Relaxed structures: SrLaAsS

Shear strain was applied to SrLaAsS between [11-20] and [0001]. The strain is the decrease of the right angle between them, in hundredths of a radian. Only the atoms relaxed in the strained cells.

SrLaAsS (R3m), relaxed in r2SCAN+D3(BJ)-ATM (our DFT code):
{"group": "R3m", "cell": {"a": 4.339, "c": 21.115}, "sites": [["As", "3a", 0, 0, 0.7551], ["La", "3a", 0, 0, 0.4987], ["S", "3a", 0, 0, 0.2475], ["Sr", "3a", 0, 0, 0.9999]]}

SrLaAsS (R3m), relaxed in vdW-DF-cx (SIESTA):
{"group": "R3m", "cell": {"a": 4.324, "c": 21.044}, "sites": [["As", "3a", 0, 0, 0.755], ["La", "3a", 0, 0, 0.499], ["S", "3a", 0, 0, 0.2477], ["Sr", "3a", 0, 0, 0.9995]]}

SrLaAsS (R3m), +1.8% shear strain between [11-20] and [0001], relaxed in r2SCAN (our DFT code):
4
Lattice="-2.1782 -0.0197 3.7728 -4.3564 -0.0393 0 2.1147 -7.0548 -1.2576" pbc="T T T"
As -0.04 -5.193 0
Sr -4.348 -0.039 0
La -2.22 -3.587 1.257
S -4.378 -1.866 2.515

SrLaAsS (R3m), +1.8% shear strain between [11-20] and [0001], relaxed in PBEsol (our DFT code):
4
Lattice="-2.1507 -0.0194 3.7252 -4.3015 -0.0387 0 2.088 -6.9453 -1.2417" pbc="T T T"
As -0.039 -5.113 0
Sr -4.294 -0.046 0
La -2.191 -3.515 1.242
S -4.324 -1.844 2.483

SrLaAsS (R3m), +1.8% shear strain between [11-20] and [0001], relaxed in vdW-DF-cx (SIESTA):
4
Lattice="-2.1623 -0.0195 3.7452 -4.3245 -0.039 0 2.0992 -6.9953 -1.2484" pbc="T T T"
As -0.04 -5.156 0.001
Sr -4.318 -0.05 -0.001
La -2.202 -3.547 1.249
S -4.346 -1.841 2.496

SrLaAsS (R3m), +3.6% shear strain between [11-20] and [0001], relaxed in r2SCAN (our DFT code):
4
Lattice="-2.1782 -0.0393 3.7728 -4.3564 -0.0786 0 2.0512 -7.0351 -1.2576" pbc="T T T"
Sr -2.289 -7.112 -1.257
As -0.08 -5.193 0.001
La -2.261 -3.607 1.257
S -4.4 -1.906 2.514

SrLaAsS (R3m), +3.6% shear strain between [11-20] and [0001], relaxed in PBEsol (our DFT code):
4
Lattice="-2.1507 -0.0387 3.7252 -4.3015 -0.0774 0 2.0253 -6.9259 -1.2417" pbc="T T T"
As -0.078 -5.112 0.001
Sr -4.287 -0.084 0.001
La -2.23 -3.535 1.241
S -4.347 -1.884 2.483

SrLaAsS (R3m), +3.6% shear strain between [11-20] and [0001], relaxed in vdW-DF-cx (SIESTA):
4
Lattice="-2.1623 -0.039 3.7452 -4.3245 -0.078 0 2.0362 -6.9758 -1.2484" pbc="T T T"
As -0.079 -5.156 0.001
Sr -4.314 -0.089 0
La -2.242 -3.567 1.249
S -4.366 -1.88 2.496

SrLaAsS (R3m), +5.4% shear strain between [11-20] and [0001], relaxed in r2SCAN (our DFT code):
4
Lattice="-2.1782 -0.059 3.7728 -4.3564 -0.1179 0 1.9877 -7.0155 -1.2576" pbc="T T T"
Sr -2.344 -7.131 -1.256
As -0.12 -5.192 0.001
La -2.303 -3.628 1.256
S -4.422 -1.946 2.513

SrLaAsS (R3m), +5.4% shear strain between [11-20] and [0001], relaxed in PBEsol (our DFT code):
4
Lattice="-2.1507 -0.0581 3.7252 -4.3015 -0.1161 0 1.9626 -6.9066 -1.2417" pbc="T T T"
As -0.116 -5.111 0.002
Sr -4.279 -0.121 0.002
La -2.27 -3.556 1.241
S -4.369 -1.924 2.481

SrLaAsS (R3m), +5.4% shear strain between [11-20] and [0001], relaxed in r2SCAN+D3(BJ)-ATM (our DFT code):
4
Lattice="-2.1693 -0.0587 3.7574 -4.3387 -0.1173 0 1.9796 -6.9798 -1.2525" pbc="T T T"
As -0.12 -5.169 0.002
Sr -4.316 -0.117 0.002
La -2.292 -3.607 1.251
S -4.403 -1.932 2.503

SrLaAsS (R3m), +5.4% shear strain between [11-20] and [0001], relaxed in vdW-DF-cx (SIESTA):
4
Lattice="-2.1623 -0.0585 3.7452 -4.3245 -0.1169 0 1.9732 -6.9564 -1.2484" pbc="T T T"
As -0.119 -5.155 0.002
Sr -4.307 -0.127 0.001
La -2.28 -3.588 1.248
S -4.388 -1.92 2.495
